Crystal record: GaAl4N2As3 (R3m)

The starting structure is that of AlAs (F-43m), with 2/5 of the As replaced by N and 1/5 of the Al replaced by Ga in one ordered arrangement.

Our DFT code relaxed the cell in r2SCAN, with our DFT code's soft PAW datasets, plane waves to 500 eV, Gaussian smearing of 0.1 eV. A copy was also relaxed with PBEsol (our DFT code) and the machine-learned potential PET-OMAD-S.

Computing times, on virtual CPUs of a shared AMD EPYC server
Method | k-points | One run
r2SCAN (our DFT code) | 10×10×10 | 92 s on 2 CPUs
r2SCAN (VASP) | 10×10×10 | not given
PBEsol (our DFT code) | 10×10×10 | 68 s on 2 CPUs
r2SCAN+rVV10+SOC (our DFT code) | 10×10×10 | 2.4 min on 4 CPUs
HSE06 (our DFT code) | 10×10×10 | 98 s on 16 CPUs
HISS (our DFT code) | 10×10×10 | 91 s on 16 CPUs
PET-OMAD-S | n/a | under 1 s on 1 CPU
One run is the wall time to compute the 10-atom cell from scratch, at fixed geometry with those k-points, plus any analysis of its bands, orbitals and charges, which differs between methods.

The density of states is a broadened average over interpolated bands, and can be 20% or more from the value at the Fermi level itself.

data_GaAl4N2As3
_symmetry_space_group_name_H-M 'R3m'
_symmetry_Int_Tables_number 160
_cell_length_a 3.671
_cell_length_b 3.671
_cell_length_c 45.355
_cell_angle_alpha 90
_cell_angle_beta 90
_cell_angle_gamma 120
loop_
_atom_site_label
_atom_site_fract_x
_atom_site_fract_y
_atom_site_fract_z
N1 0 0 0.7582
N2 0 0 0.1439
Al1 0 0 0.0041
Al2 0 0 0.7991
Al3 0 0 0.1853
Al4 0 0 0.5949
Ga1 0 0 0.4128
As1 0 0 0.3594
As2 0 0 0.5417
As3 0 0 0.9506

Property | r2SCAN | PBEsol | PET-OMAD-S
Formation energy (eV/atom) | −0.472 | −0.343 | −0.359
Volume per atom (Å³) | 17.65 | 17.58 | 17.58
Bulk modulus (GPa) | n/a | n/a | 88
Density of states at E_F (states/eV per atom) | 0.06 | 0.08 | n/a

It has no band gap in r2SCAN, and the states at the Fermi level are mainly As p. It has none in HSE06 or HISS either.

At 0 K, PET-OMAD-S finds it unstable, with imaginary vibration in a supercell of 40 atoms (down to 38i cm⁻¹).